Relaxed structures: Zr4Ti3Mn5V4

In Zr4Ti3Mn5V4, every Mn atom was replaced by Al or Hf. Each began in the structure of Zr4Ti3Mn5V4, and the atoms and the lattice relaxed within its symmetry.

Zr4Ti3Al5V4 (I4mm), held on the lattice of Zr4Ti3Mn5V4, relaxed in PBEsol (VASP):
{"group": "I4mm", "cell": {"a": 6.12, "c": 12.512}, "sites": [["Al", "2a", 0, 0, 0.3938], ["Al", "2a", 0, 0, 0.6062], ["Al", "2a", 0, 0, 0.8899], ["Al", "4b", 0, 0.5, 0.1082], ["Ti", "2a", 0, 0, 0.1051], ["Ti", "4b", 0, 0.5, 0.3927], ["V", "8c", 0.2441, 0.2441, 0.0002], ["Zr", "8c", 0.2488, 0.2488, 0.2505]]}
